Crystal record: Al8As3PBi4 (R3m)

Al8As3PBi4 was built from Al2AsSb (R3m; itself made from InSb by substitution) by replacing Sb by Bi, then replacing 25% of the As by P in an ordered pattern.

The geometry is from PBE (VASP, 450 eV cutoff) under symmetry constraints. Values from the machine-learned potential PET-MAD-S 1.6 follow a separate relaxation.

Computing times, on virtual CPUs of a shared server
Method | k-points | One run
PBE (VASP) | 6×6×6 | 3 min on 6 CPUs
PET-MAD-S 1.6 | n/a | under 1 s on 1 CPU
One run is the wall time to compute the 16-atom cell from scratch, at fixed geometry with those k-points, plus any analysis of its bands, orbitals and charges, which differs between methods.

The formation energy's elemental references include orthorhombic P.

data_Al8As3PBi4
_symmetry_space_group_name_H-M 'R3m'
_symmetry_Int_Tables_number 160
_cell_length_a 8.538
_cell_length_b 8.538
_cell_length_c 21.046
_cell_angle_alpha 90
_cell_angle_beta 90
_cell_angle_gamma 120
loop_
_atom_site_label
_atom_site_fract_x
_atom_site_fract_y
_atom_site_fract_z
Al1 0.0069 0.5035 0.0076
Al2 0 0 0.0073
Al3 0 0 0.4896
Al4 0.333 0.1665 0.1591
P1 0 0 0.3747
As1 0.3334 0.1667 0.0412
Bi1 0.1672 0.3343 0.2095
Bi2 0 0 0.8764

At 0 K, PET-MAD-S 1.6 finds no imaginary vibration at the zone centre.

Formation energy (eV/atom): PBE gives −0.143, PET-MAD-S 1.6 gives −0.229
Volume per atom (Å³): PBE gives 27.68, PET-MAD-S 1.6 gives 27.04
Bulk modulus (GPa): PET-MAD-S 1.6 gives 54

It has no band gap in PBE.